Relaxed structures: BaAg8Te6

One point defect at a time was put into BaAg8Te6: Ag vacancy (7-fold site); Ag vacancy (11-fold site). The perfect cell has 30 atoms. Its lattice was held, and the atoms relaxed.

BaAg8Te6 (R-3), relaxed in PBEsol:
{"group": "R-3", "cell": {"a": 7.535, "c": 24.856}, "sites": [["Ag", "6c", 0, 0, 0.4399], ["Ag", "18f", 0.0306, 0.2557, 0.1395], ["Ba", "3a", 0, 0, 0], ["Te", "18f", 0.0085, 0.2899, 0.2518]]}

BaAg8Te6 (R-3), relaxed in r2SCAN:
{"group": "R-3", "cell": {"a": 7.776, "c": 25.535}, "sites": [["Ag", "6c", 0, 0, 0.4396], ["Ag", "18f", 0.024, 0.2688, 0.1393], ["Ba", "3a", 0, 0, 0], ["Te", "18f", 0.0033, 0.3026, 0.2497]]}

A neutral Ag vacancy (7-fold site) in BaAg8Te6 (R-3), 30-atom cell, relaxed in PBEsol:
{"group": "R3", "cell": {"a": 7.535, "c": 49.713}, "sites": [["Ag", "3a", 0, 0, 0.2212], ["Ag", "3a", 0, 0, 0.2813], ["Ag", "3a", 0, 0, 0.7639], ["Ag", "9b", 0.0034, 0.2515, 0.4335], ["Ag", "9b", 0.0285, 0.6832, 0.7337], ["Ag", "9b", 0.0319, 0.2574, 0.9304], ["Ag", "9b", 0.1077, 0.6957, 0.2366], ["Ba", "3a", 0, 0, 0.0006], ["Ba", "3a", 0, 0, 0.5], ["Te", "9b", 0.0089, 0.2917, 0.8742], ["Te", "9b", 0.0091, 0.3199, 0.3773], ["Te", "9b", 0.0464, 0.6962, 0.7925], ["Te", "9b", 0.0507, 0.6733, 0.2929]]}

A neutral Ag vacancy (7-fold site) in BaAg8Te6 (R-3), 30-atom cell, relaxed in r2SCAN:
{"group": "R3", "cell": {"a": 7.776, "c": 51.07}, "sites": [["Ag", "3a", 0, 0, 0.2201], ["Ag", "3a", 0, 0, 0.2805], ["Ag", "3a", 0, 0, 0.763], ["Ag", "9b", 0.0167, 0.677, 0.7334], ["Ag", "9b", 0.0237, 0.2691, 0.9307], ["Ag", "9b", 0.0523, 0.3774, 0.1003], ["Ag", "9b", 0.0892, 0.691, 0.2368], ["Ba", "3a", 0, 0, 0.0008], ["Ba", "3a", 0, 0, 0.5001], ["Te", "9b", 0.0025, 0.3028, 0.8755], ["Te", "9b", 0.0039, 0.3242, 0.3784], ["Te", "9b", 0.0226, 0.6863, 0.7913], ["Te", "9b", 0.0323, 0.6692, 0.292]]}

A neutral Ag vacancy (11-fold site) in BaAg8Te6 (R-3), 30-atom cell, relaxed in PBEsol:
29
Lattice="7.5353 0 0 3.7677 -6.5258 0 0 -4.3505 -16.571" pbc="T T T"
Te 9.676 -8.688 -14.591
Te 6.4 -6.859 -14.567
Te 2.739 -4.076 -14.584
Ag 3.74 -6.55 -14
Ag 4.502 -9.211 -13.164
Ag 8.608 -5.803 -13.13
Ag 5.682 -4.569 -13.099
Ag 9.383 -8.477 -11.793
Ag 6.477 -7.209 -11.771
Ag 3.037 -3.791 -11.789
Ag 3.788 -6.472 -11.01
Te 4.774 -8.951 -10.372
Te 8.679 -6.171 -10.34
Te 5.357 -4.344 -10.304
Ba 7.461 -8.62 -8.281
Te 2.619 -4.723 -6.265
Te 6.524 -2.028 -6.295
Te 6.041 -6.349 -6.159
Ag 7.646 -4.302 -5.139
Ag 8.44 -7.02 -4.901
Ag 4.866 -3.943 -4.854
Ag 2.091 -2.249 -4.931
Ag 6.662 -1.988 -3.477
Ag 2.502 -4.797 -3.397
Ag 7.486 -4.391 -2.178
Te 1.611 -2.195 -2.211
Te 8.558 -6.875 -2.103
Te 4.842 -3.955 -2.046
Ba 7.544 -0.038 -0.061
